Computed properties of ZrMoTi2Si4 (Pmm2)

ZrMoTi2Si4 was built from ZrWTi2Si4 (Pmm2; itself made from TiSi by substitution) by replacing W by Mo.

How was it computed?
VASP relaxed the cell in r2SCAN, with PBE PAW potentials (Si, Ti_sv, Zr_sv, Mo_sv), a 500 eV cutoff, Gaussian smearing of 0.1 eV. That geometry also served for PW91 (GPAW). A copy was also relaxed with PBE (VASP).

Computing times, on virtual CPUs of a shared server
Method | k-points | One run
r2SCAN (VASP) | 10×5×7 | not given
r2SCAN (GPAW) | 10×5×7 | 2.3 min on 8 CPUs
PBE (VASP) | 10×5×7 | not given
PW91 (GPAW) | 10×5×7 | 3 min on 2 CPUs
r2SCAN+rVV10 (VASP) | 10×5×7 | not given
One run is the wall time to compute the 8-atom cell from scratch, at fixed geometry with those k-points, plus any analysis of its bands, orbitals and charges, which differs between methods.

A machine-learned potential finds that this structure, once disturbed, distorts and gains at least 219 meV per atom. The density of states is a broadened average over interpolated bands, and can be 20% or more from the value at the Fermi level itself. The k-mesh alone can make changes of about 3% in the density of states, so its trend here is hardly resolved.

Where are the atoms?
data_ZrMoTi2Si4
_symmetry_space_group_name_H-M 'Pmm2'
_symmetry_Int_Tables_number 25
_cell_length_a 3.567
_cell_length_b 7.433
_cell_length_c 4.761
_cell_angle_alpha 90
_cell_angle_beta 90
_cell_angle_gamma 90
loop_
_atom_site_label
_atom_site_fract_x
_atom_site_fract_y
_atom_site_fract_z
Si1 0 0.2655 0.6291
Si2 0.5 0.2525 0.999
Ti1 0 0.5 0.1026
Ti2 0.5 0.5 0.5873
Zr1 0.5 0 0.4743
Mo1 0 0 0.9857

What does the calculation predict?
Formation energy (eV/atom): r2SCAN gives −0.418, PBE gives −0.418
Volume per atom (Å³): r2SCAN gives 15.78, PBE gives 15.86
Density of states at E_F (states/eV per atom): r2SCAN gives 0.52, PBE gives 0.60, PW91 gives 0.60

It has no band gap in r2SCAN, and the states at the Fermi level are mainly Ti d and Mo d. The machine-learned potential SevenNet-l3i5 has no result, as it relaxes the crystal to another structure.